Relaxed structures: Ge3Si

In Ge3Si, one Si atom in 8 was replaced by B or Al. All runs used one cell of 32 atoms, in which the atoms and the lattice relaxed.

Ge3Si (R-3m), relaxed in PBE (GPAW):
{"group": "R-3m", "cell": {"a": 4.024, "c": 39.317}, "sites": [["Ge", "6c", 0, 0, 0.2198], ["Ge", "6c", 0, 0, 0.2833], ["Ge", "6c", 0, 0, 0.4683], ["Si", "6c", 0, 0, 0.0301]]}

B substituting for Si in Ge3Si (R-3m), 1 in 8, relaxed in PBE (GPAW):
{"group": "R3m", "cell": {"a": 7.961, "c": 39.113}, "sites": [["B", "3a", 0, 0, 0.4706], ["Ge", "3a", 0, 0, 0.0331], ["Ge", "3a", 0, 0, 0.2162], ["Ge", "3a", 0, 0, 0.2794], ["Ge", "3a", 0, 0, 0.7206], ["Ge", "3a", 0, 0, 0.784], ["Ge", "3a", 0, 0, 0.9688], ["Ge", "9b", 0.0012, 0.5006, 0.2789], ["Ge", "9b", 0.0013, 0.5007, 0.0316], ["Ge", "9b", 0.0068, 0.5034, 0.2153], ["Ge", "9b", 0.1668, 0.3337, 0.3019], ["Ge", "9b", 0.1682, 0.3364, 0.0555], ["Ge", "9b", 0.1819, 0.3639, 0.1192], ["Si", "3a", 0, 0, 0.5232], ["Si", "9b", 0.0018, 0.5009, 0.5294], ["Si", "9b", 0.1686, 0.3372, 0.8027]]}

Al substituting for Si in Ge3Si (R-3m), 1 in 8, relaxed in PBE (GPAW):
{"group": "R3m", "cell": {"a": 8.055, "c": 39.548}, "sites": [["Al", "3a", 0, 0, 0.0299], ["Ge", "3a", 0, 0, 0.2202], ["Ge", "3a", 0, 0, 0.2835], ["Ge", "3a", 0, 0, 0.4693], ["Ge", "3a", 0, 0, 0.5314], ["Ge", "3a", 0, 0, 0.7165], ["Ge", "3a", 0, 0, 0.7797], ["Ge", "9b", 0.0002, 0.5001, 0.5315], ["Ge", "9b", 0.0015, 0.5008, 0.22], ["Ge", "9b", 0.1667, 0.3334, 0.6162], ["Ge", "9b", 0.167, 0.334, 0.8018], ["Ge", "9b", 0.1678, 0.3356, 0.0504], ["Ge", "9b", 0.1682, 0.3364, 0.1131], ["Si", "3a", 0, 0, 0.9686], ["Si", "9b", 0.0033, 0.5016, 0.0305], ["Si", "9b", 0.1668, 0.3337, 0.3036]]}
